Crystal record: FeCuNi2 (P2/m)

This crystal was modelled from CoPtNi2 (P2/m; itself made from Ni by substitution) by replacing Co by Fe, then replacing Pt by Cu.

Method
We optimised the atoms and lattice with plane-wave PBE in VASP, keeping the symmetry. We then ran LAK (VASP) on the result. For comparison we relaxed it with the machine-learned potential SevenNet-0.

Computing times, on virtual CPUs of a shared server
Method | k-points | Work | Runs | Total CPU time
PBE (VASP) | 11×7×2 to 8×13×8 | 4 cells of 4 to 16 atoms, relaxed | 30 | 17 h
LAK (VASP) | 13×8×4 or 8×13×8 | 3 cells of 4 to 8 atoms, fixed geometry | 10 | 8 h
SevenNet-0 | n/a | 4 cells of 4 to 16 atoms, relaxed, some with phonons and elastic constants | 97 | 1.4 min
This crystal was computed as one of a series. A total includes any relaxation, mostly from another method's geometry, and further runs for band edges, spin states, other properties or references, whose cells and meshes can differ.

The density of states is a broadened average over interpolated bands, and can be 20% or more from the value at the Fermi level itself. Bulk FeCuNi2 (FeCuNi2) was computed with parallel spins. At its relaxed geometry under PBE, the lower of two antiparallel starts ends about 20 meV per magnetic atom higher, and no other order was tried.

Structure
data_FeCuNi2
_symmetry_space_group_name_H-M 'P2/m'
_symmetry_Int_Tables_number 10
_cell_length_a 4.377
_cell_length_b 2.515
_cell_length_c 4.444
_cell_angle_alpha 90
_cell_angle_beta 111.12
_cell_angle_gamma 90
loop_
_atom_site_label
_atom_site_fract_x
_atom_site_fract_y
_atom_site_fract_z
Fe1 0.5 0 0.5
Ni1 0 0 0
Ni2 0 0.5 0.5
Cu1 0.5 0.5 0

Stability
At 0 K, SevenNet-0 finds no imaginary vibration in a supercell of 64 atoms. In PBE it is unstable against its elements.

Properties
Property | Method and value
Formation energy (eV/atom) | PBE gives 0.039, SevenNet-0 gives 0.041
Spin moment per atom (μB) | PBE gives 0.97, LAK gives 1.11
Volume per atom (Å³) | PBE gives 11.41, SevenNet-0 gives 11.22
Bulk modulus (GPa) | SevenNet-0 gives 176
Density of states within 0.4 eV of E_F (states/eV per atom) | PBE gives 1.02, LAK gives 0.61

It has no band gap in PBE, and the states at the Fermi level are mainly Ni d and Fe d.